Relaxed structures: CrIr3

Films of CrIr3 with (0001) faces were cut to different thicknesses. Each has the bulk's composition, and bare surfaces. The in-plane lattice was held at the bulk's, and all atoms relaxed.

The (0001) surface of CrIr3 (P63/mmc), 4.3 Å film, spin-polarized, relaxed in r2SCAN:
8
Lattice="5.4112 0 0 -2.7056 4.6862 0 0 0 15.1323" pbc="T T F"
Ir 0 1.601 6.532
Cr 2.706 1.562 6.463
Ir -1.319 3.886 6.532
Ir 1.319 3.886 6.532
Ir 1.386 0.8 8.6
Ir 4.025 0.8 8.6
Ir 2.706 3.085 8.6
Cr 0 3.124 8.669

The (0001) surface of CrIr3 (P63/mmc), 4.3 Å film, spin-polarized, relaxed in PBEsol:
8
Lattice="5.3761 0 0 -2.6881 4.6559 0 0 0 15.1323" pbc="T T F"
Ir 0 1.609 6.545
Ir -1.294 3.851 6.545
Ir 1.294 3.851 6.545
Cr 2.688 1.552 6.614
Cr 0 3.104 8.519
Ir 1.394 0.805 8.587
Ir 3.982 0.805 8.587
Ir 2.688 3.047 8.587

The (0001) surface of CrIr3 (P63/mmc), 6.4 Å film, spin-polarized, relaxed in r2SCAN (doubtful):
12
Lattice="5.4112 0 0 -2.7056 4.6862 0 0 0 17.2647" pbc="T T F"
Ir 0 1.586 6.498
Cr 2.706 1.562 6.49
Ir -1.332 3.893 6.498
Ir 1.332 3.893 6.498
Ir 1.353 0.781 8.632
Ir 4.058 0.781 8.632
Cr 0 3.124 8.632
Ir 2.706 3.124 8.632
Ir 0 1.586 10.766
Cr 2.706 1.562 10.775
Ir -1.332 3.893 10.766
Ir 1.332 3.893 10.766

The (0001) surface of CrIr3 (P63/mmc), 6.4 Å film, spin-polarized, relaxed in PBEsol:
12
Lattice="5.3761 0 0 -2.6881 4.6559 0 0 0 17.2647" pbc="T T F"
Ir 0 1.605 6.542
Ir -1.298 3.853 6.542
Ir 1.298 3.853 6.542
Cr 2.688 1.552 6.616
Ir 1.34 0.774 8.632
Ir 4.036 0.774 8.632
Cr 0 3.104 8.632
Ir 2.688 3.109 8.632
Cr 2.688 1.552 10.648
Ir 0 1.605 10.723
Ir -1.298 3.853 10.723
Ir 1.298 3.853 10.723

The (0001) surface of CrIr3 (P63/mmc), 8.5 Å film, spin-polarized, relaxed in r2SCAN:
16
Lattice="5.4112 0 0 -2.7056 4.6862 0 0 0 19.397" pbc="T T F"
Ir 0 1.585 6.499
Cr 2.706 1.562 6.493
Ir -1.333 3.893 6.499
Ir 1.333 3.893 6.499
Ir 1.359 0.785 8.629
Ir 4.052 0.785 8.629
Cr 0 3.124 8.62
Ir 2.706 3.117 8.629
Ir 0 1.569 10.768
Cr 2.706 1.562 10.777
Ir -1.347 3.902 10.768
Ir 1.347 3.902 10.768
Ir 1.373 0.793 12.898
Ir 4.038 0.793 12.898
Cr 0 3.124 12.904
Ir 2.706 3.101 12.898

The (0001) surface of CrIr3 (P63/mmc), 8.5 Å film, spin-polarized, relaxed in PBEsol:
16
Lattice="5.3761 0 0 -2.6881 4.6559 0 0 0 19.397" pbc="T T F"
Ir 0 1.593 6.538
Ir -1.309 3.859 6.538
Ir 1.309 3.859 6.538
Cr 2.688 1.552 6.568
Ir 1.357 0.783 8.64
Ir 4.019 0.783 8.64
Cr 0 3.104 8.609
Ir 2.688 3.089 8.64
Ir 0 1.567 10.757
Cr 2.688 1.552 10.788
Ir -1.331 3.873 10.757
Ir 1.331 3.873 10.757
Cr 0 3.104 12.829
Ir 1.38 0.796 12.859
Ir 3.997 0.796 12.859
Ir 2.688 3.063 12.859
